Relaxed structures: VO2

In VO2, one V atom in 8 was replaced by Cr or Nb. All runs used one cell of 24 atoms, in which the atoms and the lattice relaxed.

Cr substituting for V in VO2 (Pnma), 1 in 8, spin-polarized, relaxed in r2SCAN:
24
Lattice="0.0014 2.8524 4.8048 0.0014 -2.8524 4.8048 9.2336 0 0.0029" pbc="T T T"
O 4.817 -0.694 1.356
O 2.507 0.713 1.85
V 5.865 0.713 1.91
V 3.319 -0.655 2.883
O 6.791 -0.721 2.939
O 4.46 0.713 3.427
O 9.066 -2.139 3.83
O 9.055 0.713 3.804
O 2.182 -0.656 4.26
V 7.941 -0.696 4.329
O 2.182 2.083 4.26
V 7.941 2.122 4.329
Cr 1.298 -2.139 5.134
O 7.064 0.713 5.34
O 7.101 -2.139 5.359
V 1.178 0.713 5.406
O 0.231 -0.665 5.871
O 0.231 2.092 5.871
O 4.818 -0.732 6.161
O 2.436 0.713 6.659
V 5.835 0.713 6.759
V 3.32 -0.771 7.688
O 6.793 -0.705 7.743
O 4.406 0.713 8.18

Cr substituting for V in VO2 (Pnma), 1 in 8, spin-polarized, relaxed in PBEsol:
24
Lattice="-0.0055 2.8212 4.8097 -0.0055 -2.8212 4.8097 9.2204 0 -0.0104" pbc="T T T"
O 4.806 -0.696 1.365
O 2.488 0.705 1.793
V 5.859 0.705 1.969
V 3.31 -0.665 2.822
O 6.756 -0.713 2.997
O 4.438 0.705 3.42
O 9.039 -2.116 3.818
O 9.018 0.705 3.794
O 2.163 -0.662 4.202
O 2.163 2.073 4.202
V 7.928 -0.697 4.383
V 7.928 2.107 4.383
Cr 1.297 -2.116 5.107
V 1.181 0.705 5.321
O 7.085 -2.116 5.414
O 7.07 0.705 5.405
O 0.228 -0.689 5.846
O 0.228 2.1 5.846
O 4.801 -0.715 6.175
O 2.449 0.705 6.618
V 5.835 0.705 6.799
V 3.305 -0.746 7.632
O 6.75 -0.697 7.807
O 4.385 0.705 8.194

Cr substituting for V in VO2 (Pnma), 1 in 8, spin-polarized, relaxed in HSE06:
24
Lattice="0.0338 2.8768 4.7934 0.0338 -2.8768 4.7934 9.2825 0 0.0652" pbc="T T T"
O 4.928 -0.707 1.434
O 2.616 0.719 1.723
V 5.898 0.719 2.106
V 3.336 -0.672 2.787
O 6.834 -0.725 3.096
O 4.418 0.719 3.416
O 9.083 -2.158 3.905
O 9.059 0.719 3.866
O 2.182 -0.656 4.13
O 2.182 2.094 4.13
V 8.01 -0.713 4.479
V 8.01 2.151 4.479
Cr 1.358 -2.158 5.068
V 1.233 0.719 5.318
O 7.179 -2.158 5.494
O 7.148 0.719 5.473
O 0.336 -0.638 5.835
O 0.336 2.077 5.835
O 4.962 -0.732 6.227
O 2.526 0.719 6.487
V 5.908 0.719 6.916
V 3.37 -0.766 7.581
O 6.868 -0.713 7.889
O 4.426 0.719 8.151

Nb substituting for V in VO2 (Pnma), 1 in 8, spin-polarized, relaxed in r2SCAN:
24
Lattice="0.015 2.8831 4.8405 0.015 -2.8831 4.8405 9.3555 0 0.0286" pbc="T T T"
O 4.897 -0.719 1.444
O 2.541 0.721 1.861
V 5.966 0.721 1.976
V 3.478 -0.761 2.858
O 6.869 -0.706 3.01
O 4.424 0.721 3.482
O 9.11 -2.162 3.841
O 9.166 0.721 3.881
O 2.207 -0.699 4.226
O 2.207 2.14 4.226
V 8.046 -0.701 4.413
V 8.046 2.142 4.413
V 1.363 0.721 5.198
Nb 1.235 -2.162 5.359
O 7.16 -2.162 5.426
O 7.159 0.721 5.425
O 0.181 -0.693 5.898
O 0.181 2.134 5.898
O 4.912 -0.723 6.285
O 2.531 0.721 6.67
V 6.032 0.721 6.864
V 3.493 -0.681 7.699
O 6.884 -0.736 7.851
O 4.541 0.721 8.312

Nb substituting for V in VO2 (Pnma), 1 in 8, spin-polarized, relaxed in PBEsol:
24
Lattice="0.0184 2.8567 4.8316 0.0184 -2.8567 4.8316 9.3476 0 0.0352" pbc="T T T"
O 4.899 -0.726 1.436
O 2.569 0.714 1.8
V 5.952 0.714 2.053
V 3.473 -0.776 2.797
O 6.843 -0.7 3.075
O 4.442 0.714 3.436
O 9.097 -2.143 3.841
O 9.141 0.714 3.886
O 2.197 -0.673 4.161
O 2.197 2.102 4.161
V 8.031 -0.705 4.463
V 8.031 2.133 4.463
V 1.34 0.714 5.142
Nb 1.262 -2.143 5.294
O 7.184 -2.143 5.486
O 7.181 0.714 5.489
O 0.202 -0.68 5.882
O 0.202 2.108 5.882
O 4.918 -0.702 6.268
O 2.541 0.714 6.606
V 6.019 0.714 6.901
V 3.492 -0.652 7.629
O 6.861 -0.729 7.907
O 4.538 0.714 8.324

Nb substituting for V in VO2 (Pnma), 1 in 8, spin-polarized, relaxed in HSE06:
24
Lattice="0.0241 2.8952 4.8823 0.0241 -2.8952 4.8823 9.4437 0 0.0462" pbc="T T T"
O 5.07 -0.736 1.512
O 2.553 0.724 1.746
V 6.058 0.724 2.171
V 3.494 -0.775 2.743
O 6.913 -0.731 3.216
O 4.377 0.724 3.417
O 9.053 -2.171 3.923
O 9.151 0.724 3.962
O 2.204 -0.764 4.111
O 2.204 2.212 4.111
V 8.14 -0.701 4.636
V 8.14 2.149 4.636
V 1.349 0.724 5.082
Nb 1.32 -2.171 5.256
O 7.287 0.724 5.634
O 7.248 -2.171 5.668
O 0.239 -0.731 5.867
O 0.239 2.178 5.867
O 5.095 -0.712 6.394
O 2.706 0.724 6.602
V 6.092 0.724 7.113
V 3.518 -0.673 7.625
O 6.937 -0.717 8.098
O 4.519 0.724 8.342
